Computed properties of HfTi3NbN5 (Imm2)

The starting structure is that of TiN (Fm-3m), with 1/5 of the Ti replaced by Nb and 1/5 of the Ti replaced by Hf in one ordered arrangement.

Method
Structure relaxed by r2SCAN in the program VASP. Relaxed separately: PBEsol (Quantum ESPRESSO) and the machine-learned potential MACE-MPA-0.

Computing times, on virtual CPUs of a shared Intel Xeon server
Method | k-points | One run
r2SCAN (VASP) | 10×10×10 | not given
r2SCAN (GPAW) | 10×10×10 | 78 min on 8 CPUs
PBEsol (Quantum ESPRESSO) | 10×10×10 | not given
revTPSS (VASP) | 10×10×10 | not given
MACE-MPA-0 | n/a | under 1 s on 1 CPU
One run is the wall time to compute the 10-atom cell from scratch, at fixed geometry with those k-points, plus any analysis of its bands, orbitals and charges, which differs between methods.

The density of states is a broadened average over interpolated bands, and can be 20% or more from the value at the Fermi level itself.

Structure
data_HfTi3NbN5
_symmetry_space_group_name_H-M 'Imm2'
_symmetry_Int_Tables_number 44
_cell_length_a 3.067
_cell_length_b 4.348
_cell_length_c 15.351
_cell_angle_alpha 90
_cell_angle_beta 90
_cell_angle_gamma 90
loop_
_atom_site_label
_atom_site_fract_x
_atom_site_fract_y
_atom_site_fract_z
N1 0.5 0 0.4965
N2 0.5 0 0.0999
N3 0 0.5 0.1993
N4 0.5 0 0.3008
N5 0 0.5 0.404
Ti1 0 0 0.9967
Ti2 0 0 0.204
Ti3 0 0 0.3985
Nb1 0 0 0.8018
Hf1 0 0 0.5985

Stability
At 0 K, MACE-MPA-0 finds no imaginary vibration in a supercell of 80 atoms.

Properties
Formation energy (eV/atom): r2SCAN gives −1.811, PBEsol gives −1.804, MACE-MPA-0 gives −1.622
Volume per atom (Å³): r2SCAN gives 10.24, PBEsol gives 10.02, MACE-MPA-0 gives 10.34
Bulk modulus (GPa): MACE-MPA-0 gives 256
Density of states within 0.4 eV of E_F (states/eV per atom): r2SCAN gives 0.43, PBEsol gives 0.42

It has no band gap in r2SCAN, and the states at the Fermi level are mainly Ti d.